Computed properties of LiCaSn (P63/mmc)

LiCaSn was derived from LiMgSn (P63/mmc; itself made from LiAuSn by substitution) by replacing Mg by Ca.

How was it computed?
The geometry is from PBEsol (GPAW, 550 eV cutoff) under symmetry constraints. Values from the machine-learned potential PET-OMAD-S follow a separate relaxation.

Computing times, on virtual CPUs of a shared server
Method | k-points | One run
PBEsol (GPAW) | 9×9×6 | 2.3 min on 2 CPUs
PET-OMAD-S | n/a | under 1 s on 1 CPU
One run is the wall time to compute the 6-atom cell from scratch, at fixed geometry with those k-points, plus any analysis of its bands, orbitals and charges, which differs between methods.

A machine-learned potential finds that this structure, once disturbed, distorts and gains at least 101 meV per atom. The density of states is a broadened average over interpolated bands, and can be 20% or more from the value at the Fermi level itself. In a related crystal, the density of states at E_F still moved on a denser k-mesh.

What does the calculation predict?
Method | Formation energy (eV/atom) | Volume per atom (Å³) | Density of states at E_F (states/eV per atom)
PBEsol | −0.449 | 25.77 | 0.57
PET-OMAD-S | −0.459 | 25.45 | n/a

It has no band gap in PBEsol, and the states at the Fermi level are mainly Sn p and Ca d.

What is known of its stability?
At 0 K, PET-OMAD-S finds almost no stiffness against one strain.

Where are the atoms?
data_LiCaSn
_symmetry_space_group_name_H-M 'P63/mmc'
_symmetry_Int_Tables_number 194
_cell_length_a 5.313
_cell_length_b 5.313
_cell_length_c 6.323
_cell_angle_alpha 90
_cell_angle_beta 90
_cell_angle_gamma 120
loop_
_atom_site_label
_atom_site_fract_x
_atom_site_fract_y
_atom_site_fract_z
Li1 0 0 0
Ca1 0.3333 0.6667 0.25
Sn1 0.6667 0.3333 0.25